Relaxed structures: NaScO2

A uniaxial stress strained NaScO2 along [0001]. Positive strain is tensile. The atoms and the rest of the lattice relaxed, so that the only stress is the imposed one.

NaScO2 (R-3m), -2.4% uniaxial strain along [0001], relaxed in PBE (VASP):
{"group": "R-3m", "cell": {"a": 3.194, "c": 16.038}, "sites": [["Na", "3b", 0, 0, 0.5], ["O", "6c", 0, 0, 0.2648], ["Sc", "3a", 0, 0, 0]]}

NaScO2 (R-3m), -1.2% uniaxial strain along [0001], relaxed in PBE (VASP):
{"group": "R-3m", "cell": {"a": 3.189, "c": 16.235}, "sites": [["Na", "3b", 0, 0, 0.5], ["O", "6c", 0, 0, 0.2652], ["Sc", "3a", 0, 0, 0]]}

NaScO2 (R-3m), +1.2% uniaxial strain along [0001], relaxed in PBE (VASP):
{"group": "R-3m", "cell": {"a": 3.181, "c": 16.63}, "sites": [["Na", "3b", 0, 0, 0.5], ["O", "6c", 0, 0, 0.266], ["Sc", "3a", 0, 0, 0]]}

NaScO2 (R-3m), +2.4% uniaxial strain along [0001], relaxed in PBE (VASP):
{"group": "R-3m", "cell": {"a": 3.178, "c": 16.827}, "sites": [["Na", "3b", 0, 0, 0.5], ["O", "6c", 0, 0, 0.2665], ["Sc", "3a", 0, 0, 0]]}

NaScO2 (R-3m), +2.4% uniaxial strain along [0001], other dimensions held, relaxed in PBE (VASP):
{"group": "R-3m", "cell": {"a": 3.185, "c": 16.827}, "sites": [["Na", "3b", 0, 0, 0.5], ["O", "6c", 0, 0, 0.2666], ["Sc", "3a", 0, 0, 0]]}
